Relaxed structures: CoSi

In CoSi, one Si atom in 16 was replaced by Al, Ge or In. All runs used one cell of 32 atoms, in which the atoms and the lattice relaxed.

Al substituting for Si in CoSi (P213), 1 in 16, spin-polarized, relaxed in PBEsol (VASP):
{"group": "R3", "cell": {"a": 12.414, "c": 7.641}, "sites": [["Al", "3a", 0, 0, 0.8437], ["Co", "3a", 0, 0, 0.1518], ["Co", "9b", 0.0477, 0.7015, 0.9515], ["Co", "9b", 0.0495, 0.2054, 0.9545], ["Co", "9b", 0.1346, 0.0139, 0.6128], ["Co", "9b", 0.1536, 0.452, 0.9506], ["Co", "9b", 0.1668, 0.8327, 0.4785], ["Si", "9b", 0.0213, 0.885, 0.3861], ["Si", "9b", 0.0218, 0.3857, 0.3863], ["Si", "9b", 0.0315, 0.8139, 0.7192], ["Si", "9b", 0.1663, 0.8324, 0.1768], ["Si", "9b", 0.189, 0.7188, 0.7187]]}

Ge substituting for Si in CoSi (P213), 1 in 16, relaxed in PBEsol (VASP):
{"group": "R3", "cell": {"a": 12.433, "c": 7.627}, "sites": [["Co", "3a", 0, 0, 0.8987], ["Co", "9b", 0.0489, 0.7021, 0.7016], ["Co", "9b", 0.0489, 0.2038, 0.703], ["Co", "9b", 0.1336, 0.0137, 0.3648], ["Co", "9b", 0.1529, 0.4517, 0.7016], ["Co", "9b", 0.1666, 0.8324, 0.2288], ["Ge", "3a", 0, 0, 0.5925], ["Si", "9b", 0.0212, 0.8853, 0.1354], ["Si", "9b", 0.0214, 0.3855, 0.136], ["Si", "9b", 0.0319, 0.8115, 0.4674], ["Si", "9b", 0.1666, 0.8332, 0.9269], ["Si", "9b", 0.1875, 0.7195, 0.4708]]}

In substituting for Si in CoSi (P213), 1 in 16, spin-polarized, relaxed in PBEsol (VASP):
{"group": "R3", "cell": {"a": 12.476, "c": 7.728}, "sites": [["Co", "3a", 0, 0, 0.9104], ["Co", "9b", 0.0485, 0.7036, 0.7014], ["Co", "9b", 0.0501, 0.2104, 0.7088], ["Co", "9b", 0.139, 0.0139, 0.3545], ["Co", "9b", 0.1535, 0.4525, 0.7006], ["Co", "9b", 0.1663, 0.8305, 0.2275], ["In", "3a", 0, 0, 0.5912], ["Si", "9b", 0.0214, 0.8842, 0.1358], ["Si", "9b", 0.0228, 0.3855, 0.1382], ["Si", "9b", 0.0334, 0.812, 0.4647], ["Si", "9b", 0.1658, 0.832, 0.9276], ["Si", "9b", 0.1883, 0.7203, 0.4736]]}
